Relaxed structures: V2AlC

The amount of Cl in V2AlC was varied, by putting it in place of one C atom in cells of 32 and 16 atoms. In each cell the atoms and the lattice relaxed.

Cl substituting for C in V2AlC (P63/mmc), 12.5% Cl, relaxed in r2SCAN (VASP):
{"group": "P-3m1", "cell": {"a": 5.851, "c": 13.139}, "sites": [["Al", "2d", "1/3", "2/3", 0.7448], ["Al", "6i", 0.1681, 0.3362, 0.2517], ["C", "1b", 0, 0, 0.5], ["C", "3e", 0, 0.5, 0], ["C", "3f", 0, 0.5, 0.5], ["Cl", "1a", 0, 0, 0], ["V", "2d", "1/3", "2/3", 0.0847], ["V", "2d", "1/3", "2/3", 0.4155], ["V", "6i", 0.1664, 0.3328, 0.5844], ["V", "6i", 0.1782, 0.3564, 0.9083]]}

Cl substituting for C in V2AlC (P63/mmc), 12.5% Cl, relaxed in PBEsol (Quantum ESPRESSO):
{"group": "P-3m1", "cell": {"a": 5.828, "c": 13.041}, "sites": [["Al", "2d", "1/3", "2/3", 0.7451], ["Al", "6i", 0.168, 0.336, 0.2517], ["C", "1b", 0, 0, 0.5], ["C", "3e", 0, 0.5, 0], ["C", "3f", 0, 0.5, 0.5], ["Cl", "1a", 0, 0, 0], ["V", "2d", "1/3", "2/3", 0.0841], ["V", "2d", "1/3", "2/3", 0.4161], ["V", "6i", 0.1665, 0.3329, 0.5838], ["V", "6i", 0.1778, 0.3556, 0.9095]]}

Cl substituting for C in V2AlC (P63/mmc), 25% Cl, relaxed in r2SCAN (VASP):
16
Lattice="2.8731 0 0 -1.4365 2.4882 0 0 0 27.83" pbc="T T T"
Cl 0 0 0
V 1.437 0.829 1.901
Al 0 1.659 4.035
V 1.437 0.829 6.204
C 0 0 7.334
V 0 1.659 8.472
Al 1.437 0.829 10.628
V 0 1.659 12.779
C 0 0 13.915
V 1.437 0.829 15.051
Al 0 1.659 17.202
V 1.437 0.829 19.358
C 0 0 20.496
V 0 1.659 21.626
Al 1.437 0.829 23.795
V 0 1.659 25.929

Cl substituting for C in V2AlC (P63/mmc), 25% Cl, relaxed in PBEsol (Quantum ESPRESSO):
16
Lattice="2.8599 0 0 -1.43 2.4768 0 0 0 27.5932" pbc="T T T"
Cl 0 0 0
V 1.43 0.826 1.867
Al 0 1.651 3.986
V 1.43 0.826 6.145
C 0 0 7.259
V 0 1.651 8.379
Al 1.43 0.826 10.53
V 0 1.651 12.677
C 0 0 13.797
V 1.43 0.826 14.916
Al 0 1.651 17.063
V 1.43 0.826 19.215
C 0 0 20.334
V 0 1.651 21.448
Al 1.43 0.826 23.607
V 0 1.651 25.726
